Relaxed structures: Li2H2SeO5

A uniaxial stress strained Li2H2SeO5 along [001]. Positive strain is tensile. The atoms and the rest of the lattice relaxed, so that the only stress is the imposed one.

Li2H2SeO5 (P21), -0.8% uniaxial strain along [001], relaxed in PBEsol (VASP):
{"group": "P2_1", "cell": {"a": 5.635, "b": 4.948, "c": 8.381, "beta": 106.71}, "sites": [["H", "2a", 0.009, 0.2977, 0.9584], ["H", "2a", 0.0384, 0.0441, 0.1753], ["Li", "2a", 0.3119, 0.3896, 0.4938], ["Li", "2a", 0.4339, 0.9037, 0.1039], ["O", "2a", 0.0119, 0.2997, 0.3226], ["O", "2a", 0.0873, 0.9651, 0.0802], ["O", "2a", 0.3164, 0.225, 0.7098], ["O", "2a", 0.3888, 0.7628, 0.5587], ["O", "2a", 0.4474, 0.7697, 0.891], ["Se", "2a", 0.2812, 0.8905, 0.7081]]}

Li2H2SeO5 (P21), -1.6% uniaxial strain along [001], relaxed in PBEsol (VASP):
{"group": "P2_1", "cell": {"a": 5.647, "b": 4.957, "c": 8.313, "beta": 106.5}, "sites": [["H", "2a", 0.0083, 0.2976, 0.9577], ["H", "2a", 0.0386, 0.0449, 0.1759], ["Li", "2a", 0.3114, 0.3901, 0.4931], ["Li", "2a", 0.4338, 0.9038, 0.1049], ["O", "2a", 0.0116, 0.2999, 0.3225], ["O", "2a", 0.0879, 0.9647, 0.0805], ["O", "2a", 0.3155, 0.2244, 0.7099], ["O", "2a", 0.3874, 0.7635, 0.5564], ["O", "2a", 0.4468, 0.7686, 0.8909], ["Se", "2a", 0.2805, 0.8905, 0.7076]]}

Li2H2SeO5 (P21), -2.4% uniaxial strain along [001], relaxed in PBEsol (VASP):
{"group": "P2_1", "cell": {"a": 5.659, "b": 4.964, "c": 8.246, "beta": 106.31}, "sites": [["H", "2a", 0.0071, 0.2962, 0.9575], ["H", "2a", 0.0384, 0.0436, 0.1767], ["Li", "2a", 0.3109, 0.3912, 0.4923], ["Li", "2a", 0.4339, 0.9045, 0.106], ["O", "2a", 0.0113, 0.3002, 0.3225], ["O", "2a", 0.0886, 0.9631, 0.0808], ["O", "2a", 0.3141, 0.2245, 0.71], ["O", "2a", 0.3859, 0.765, 0.554], ["O", "2a", 0.4466, 0.7683, 0.8908], ["Se", "2a", 0.2797, 0.8911, 0.7071]]}

Li2H2SeO5 (P21), -2.4% uniaxial strain along [001], other dimensions held, relaxed in PBEsol (VASP):
{"group": "P2_1", "cell": {"a": 5.612, "b": 4.941, "c": 8.246, "beta": 106.53}, "sites": [["H", "2a", 0.008, 0.2896, 0.9587], ["H", "2a", 0.0369, 0.0377, 0.1764], ["Li", "2a", 0.3115, 0.3932, 0.4925], ["Li", "2a", 0.4345, 0.9048, 0.1052], ["O", "2a", 0.0133, 0.2996, 0.3207], ["O", "2a", 0.0868, 0.9585, 0.0799], ["O", "2a", 0.3109, 0.2291, 0.7096], ["O", "2a", 0.383, 0.7691, 0.5523], ["O", "2a", 0.4518, 0.7725, 0.8904], ["Se", "2a", 0.279, 0.8937, 0.7069]]}
